Relaxed structures: CoNiCu

Biaxial strain was applied to CoNiCu in the (010) plane. Positive strain is tensile. Indices refer to the conventional cell of the ordered crystal (C2). The atoms and the rest of the lattice relaxed, so that the only stress is the imposed one.

CoNiCu (C2), spin-polarized, relaxed in AM05 (SIESTA):
{"group": "C2", "cell": {"a": 4.266, "b": 7.396, "c": 4.258, "beta": 109.12}, "sites": [["Co", "2a", 0, 0.6623, 0], ["Co", "2b", 0, 0.5061, 0.5], ["Cu", "2a", 0, 0.3315, 0], ["Cu", "2b", 0, 0.1682, 0.5], ["Ni", "2a", 0, 0.9967, 0], ["Ni", "2b", 0, 0.8352, 0.5]]}

CoNiCu (C2), -1.5% biaxial strain in the (010) plane, spin-polarized, relaxed in PBEsol (VASP):
{"group": "C2", "cell": {"a": 4.215, "b": 7.521, "c": 4.209, "beta": 109.17}, "sites": [["Co", "2a", 0, 0.6608, 0], ["Co", "2b", 0, 0.5066, 0.5], ["Cu", "2a", 0, 0.3316, 0], ["Cu", "2b", 0, 0.1685, 0.5], ["Ni", "2a", 0, 0.9971, 0], ["Ni", "2b", 0, 0.8354, 0.5]]}

CoNiCu (C2), -1.5% biaxial strain in the (010) plane, spin-polarized, relaxed in AM05 (SIESTA):
{"group": "C2", "cell": {"a": 4.201, "b": 7.498, "c": 4.192, "beta": 109.09}, "sites": [["Co", "2a", 0, 0.6616, 0], ["Co", "2b", 0, 0.5061, 0.5], ["Cu", "2a", 0, 0.3316, 0], ["Cu", "2b", 0, 0.1683, 0.5], ["Ni", "2a", 0, 0.9967, 0], ["Ni", "2b", 0, 0.8357, 0.5]]}

CoNiCu (C2), -3% biaxial strain in the (010) plane, spin-polarized, relaxed in PBEsol (VASP):
{"group": "C2", "cell": {"a": 4.151, "b": 7.639, "c": 4.145, "beta": 109.17}, "sites": [["Co", "2a", 0, 0.6601, 0], ["Co", "2b", 0, 0.5064, 0.5], ["Cu", "2a", 0, 0.3319, 0], ["Cu", "2b", 0, 0.1686, 0.5], ["Ni", "2a", 0, 0.9976, 0], ["Ni", "2b", 0, 0.8354, 0.5]]}

CoNiCu (C2), -3% biaxial strain in the (010) plane, spin-polarized, relaxed in AM05 (SIESTA):
{"group": "C2", "cell": {"a": 4.137, "b": 7.603, "c": 4.129, "beta": 109.09}, "sites": [["Co", "2a", 0, 0.6609, 0], ["Co", "2b", 0, 0.506, 0.5], ["Cu", "2a", 0, 0.3319, 0], ["Cu", "2b", 0, 0.1687, 0.5], ["Ni", "2a", 0, 0.9973, 0], ["Ni", "2b", 0, 0.8352, 0.5]]}

CoNiCu (C2), -4.5% biaxial strain in the (010) plane, spin-polarized, relaxed in PBEsol (VASP):
{"group": "C2", "cell": {"a": 4.087, "b": 7.788, "c": 4.081, "beta": 109.17}, "sites": [["Co", "2a", 0, 0.6593, 0], ["Co", "2b", 0, 0.5062, 0.5], ["Cu", "2a", 0, 0.3321, 0], ["Cu", "2b", 0, 0.1688, 0.5], ["Ni", "2a", 0, 0.998, 0], ["Ni", "2b", 0, 0.8356, 0.5]]}

CoNiCu (C2), -4.5% biaxial strain in the (010) plane, spin-polarized, relaxed in AM05 (SIESTA):
{"group": "C2", "cell": {"a": 4.074, "b": 7.75, "c": 4.065, "beta": 109.09}, "sites": [["Co", "2a", 0, 0.6604, 0], ["Co", "2b", 0, 0.5057, 0.5], ["Cu", "2a", 0, 0.3321, 0], ["Cu", "2b", 0, 0.1686, 0.5], ["Ni", "2a", 0, 0.9978, 0], ["Ni", "2b", 0, 0.8354, 0.5]]}

CoNiCu (C2), -4.5% biaxial strain in the (010) plane, other dimensions held, spin-polarized, relaxed in PBEsol (VASP):
{"group": "C2", "cell": {"a": 4.087, "b": 7.427, "c": 4.081, "beta": 109.17}, "sites": [["Co", "2a", 0, 0.6611, 0], ["Co", "2b", 0, 0.5057, 0.5], ["Cu", "2a", 0, 0.3318, 0], ["Cu", "2b", 0, 0.1686, 0.5], ["Ni", "2a", 0, 0.9976, 0], ["Ni", "2b", 0, 0.8353, 0.5]]}

CoNiCu (C2), -4.5% biaxial strain in the (010) plane, other dimensions held, spin-polarized, relaxed in AM05 (SIESTA):
{"group": "C2", "cell": {"a": 4.074, "b": 7.399, "c": 4.065, "beta": 109.09}, "sites": [["Co", "2a", 0, 0.6617, 0], ["Co", "2b", 0, 0.5053, 0.5], ["Cu", "2a", 0, 0.3318, 0], ["Cu", "2b", 0, 0.1685, 0.5], ["Ni", "2a", 0, 0.9975, 0], ["Ni", "2b", 0, 0.8352, 0.5]]}
